Relaxed structures: V3Mo4

In V3Mo4, every Mo atom was replaced by Ta, W or Re. Each began in the structure of V3Mo4, and the atoms and the lattice relaxed within its symmetry.

V3Mo4 (R-3), relaxed in PBEsol (VASP):
{"group": "R-3", "cell": {"a": 11.415, "c": 5.293}, "sites": [["Mo", "3a", 0, 0, 0], ["Mo", "3b", 0, 0, 0.5], ["Mo", "18f", 0.0478, 0.8084, 0.6677], ["V", "18f", 0.0482, 0.8091, 0.1653]]}

V3Ta4 (R-3), relaxed in PBEsol (VASP):
{"group": "R-3", "cell": {"a": 11.812, "c": 5.463}, "sites": [["Ta", "3a", 0, 0, 0], ["Ta", "3b", 0, 0, 0.5], ["Ta", "18f", 0.0484, 0.8057, 0.6693], ["V", "18f", 0.0478, 0.8096, 0.1676]]}

V3W4 (R-3), relaxed in PBEsol (VASP):
{"group": "R-3", "cell": {"a": 11.46, "c": 5.326}, "sites": [["V", "18f", 0.048, 0.8094, 0.1664], ["W", "3a", 0, 0, 0], ["W", "3b", 0, 0, 0.5], ["W", "18f", 0.048, 0.8078, 0.6681]]}

V3Re4 (R-3), relaxed in PBEsol (VASP):
{"group": "R-3", "cell": {"a": 11.292, "c": 5.232}, "sites": [["Re", "3a", 0, 0, 0], ["Re", "3b", 0, 0, 0.5], ["Re", "18f", 0.048, 0.8078, 0.6686], ["V", "18f", 0.048, 0.8097, 0.1674]]}

V3Ta4 (R-3), held on the lattice of V3Mo4, relaxed in r2SCAN (VASP):
{"group": "R-3", "cell": {"a": 11.503, "c": 5.331}, "sites": [["Ta", "3a", 0, 0, 0], ["Ta", "3b", 0, 0, 0.5], ["Ta", "18f", 0.0486, 0.8058, 0.669], ["V", "18f", 0.0481, 0.81, 0.1675]]}

V3Ta4 (R-3), held on the lattice of V3Mo4, relaxed in PBEsol (VASP):
{"group": "R-3", "cell": {"a": 11.415, "c": 5.293}, "sites": [["Ta", "3a", 0, 0, 0], ["Ta", "3b", 0, 0, 0.5], ["Ta", "18f", 0.0486, 0.806, 0.6689], ["V", "18f", 0.0482, 0.81, 0.1672]]}
